TaZrCGe (P-6m2)

TaZrCGe was built from HfZrCGe (P-6m2) by replacing Hf by Ta.

Method
We optimised the atoms and lattice with plane-wave r2SCAN in our DFT code, keeping the symmetry. For comparison we relaxed it with the hybrid HSE06 (our DFT code) and PBEsol (our DFT code).

Computing times, on virtual CPUs of a shared AMD EPYC server
Method | k-points | One run
r2SCAN (our DFT code) | 14×14×3 | 65 s on 1 CPU
PBEsol (our DFT code) | 14×14×3 | 35 s on 1 CPU
r2SCAN+SOC (our DFT code) | 14×14×3 | 2.2 min on 1 CPU
TM (VASP) | 14×14×3 | not given
HSE12s (our DFT code) | 11×11×3 | 51 s on 6 CPUs
HSE06 (our DFT code) | 11×11×3 | 48 s on 6 CPUs
One run is the wall time to compute the 8-atom cell from scratch, at fixed geometry with those k-points, plus any analysis of its bands, orbitals and charges, which differs between methods.

The formation energy's elemental references include diamond-cubic C. The resistivity is only the part that phonons cause in a perfect, ordered crystal, by the Boltzmann equation with harmonic phonons and no thermal expansion. In tests, half of 74 compounds measured 1.1 to 2 times r2SCAN's value, or 1.2 to 2.1 times PBEsol's, in part from their defects. A quarter measured more, carbides often several times as much, and a few about a third less than was computed. Spin-orbit coupling is left out, and can matter with Ta: in tests with Ta, W, Re, Ir and Pt, leaving it out put the resistivity 4 to 36% low. The mean over directions is the inverse of the mean conductivity, and is near a polycrystal's value. HSE06 tends to make a metal's bands too wide and its moments too large, so a GGA is often nearer to measurement.

Structure
The crystal is hexagonal (P-6m2). Its primitive cell in fractional coordinates:
a, b, c = 3.277, 3.277, 13.094 Å; α, β, γ = 90°, 90°, 120°
C 0.6667 0.3333 0.2656
C 0.6667 0.3333 0.7344
Ge 0 0 0
Ge 0.3333 0.6667 0.5
Zr 0.3333 0.6667 0.1651
Zr 0.3333 0.6667 0.8349
Ta 0 0 0.3537
Ta 0 0 0.6463

Properties
Method | Formation energy (eV/atom) | Volume per atom (Å³) | Resistivity from phonons at 300 K (mean over directions), in μΩ cm | Bulk modulus (GPa)
r2SCAN | −0.747 | 15.22 | 49.6 | n/a
HSE06 | −0.773 | 15.08 | n/a | n/a
PBEsol | −0.746 | 14.90 | 41.2 | 190

It has no band gap in r2SCAN, and the states at the Fermi level are mainly Ta d and Zr d. It has none in HSE12s or HSE06 either.

Stability
At 0 K, r2SCAN finds no imaginary vibration in a supercell of 400 atoms.